PdPt3Te5Se3 (R3)

PdPt3Te5Se3 was built from PdSe2 (Pbca) by replacing 75% of the Pd by Pt in an ordered pattern, then replacing 62.5% of the Se by Te in an ordered pattern.

Method
We optimised the atoms and lattice with plane-wave r2SCAN in our DFT code, keeping the symmetry. For comparison we relaxed it with PBEsol (VASP) and the machine-learned potential MACE-MPA-0.

Computing times, on virtual CPUs of a shared AMD EPYC server
Method | k-points | One run
r2SCAN (our DFT code) | 5×5×5 | 2.8 min on 1 CPU
r2SCAN (VASP) | 5×5×5 | not given
PBEsol (VASP) | 5×5×5 | not given
SCAN (VASP) | 5×5×5 | not given
HLE17 (VASP) | 5×5×5 | not given
sX-LDA (VASP) | 3×3×3 | not given
HSE06 (VASP) | 3×3×3 | not given
MACE-MPA-0 | n/a | under 1 s on 1 CPU
PBEsol+DMFT (w2dynamics) | 6×6×6 | not given
One run is the wall time to compute the 12-atom cell from scratch, at fixed geometry with those k-points, plus any analysis of its bands, orbitals and charges, which differs between methods. DMFT's k-points and times are for primitive cells, which can have fewer atoms, and one run covers its bands and all the iterations of its loop.

Properties
Property | Method and value
Formation energy (eV/atom) | r2SCAN gives −0.250, PBEsol gives −0.284, MACE-MPA-0 gives −0.298
Volume per atom (Å³) | r2SCAN gives 22.76, PBEsol gives 22.04, MACE-MPA-0 gives 23.09
Bulk modulus (GPa) | r2SCAN gives 97, PBEsol gives 109, MACE-MPA-0 gives 74
Shear modulus (GPa) | r2SCAN gives 27, PBEsol gives 32, MACE-MPA-0 gives 25

It has no band gap in r2SCAN. Dynamical mean-field theory (PBEsol+DMFT in w2dynamics; U = 5.1 eV and J = 0.7 eV on Pd d; a static U of 3 eV on Se p and 2 eV on Te p) describes the paramagnet at 600 K. Such results depend on U and J, and some true Mott insulators stay metals. The paramagnet is a Fermi liquid. It has a mass enhancement of 1.0 and no large unscreened d moment.

Stability
At 0 K, MACE-MPA-0 finds no imaginary vibration at the zone centre. Its r2SCAN energy of mixing from PdPt3Se8 and PdPt3Te8 in the R-3 structure is +5 meV/atom.

Structure
The crystal is trigonal (R3). Its primitive cell in fractional coordinates:
a, b, c = 6.489, 6.489, 6.489 Å; α, β, γ = 91.14°, 91.14°, 91.14°
Se 0.1331 0.1257 0.3722
Se 0.6257 0.3722 0.6331
Se 0.8722 0.6331 0.1257
Te 0.8669 0.8686 0.6282
Te 0.3678 0.8678 0.8678
Te 0.6384 0.1384 0.1384
Te 0.3686 0.6282 0.3669
Te 0.1282 0.3669 0.8686
Pt 0.001 0.9971 0.0089
Pt 0.4971 0.0089 0.501
Pt 0.5089 0.501 0.9971
Pd 0.9921 0.4921 0.4921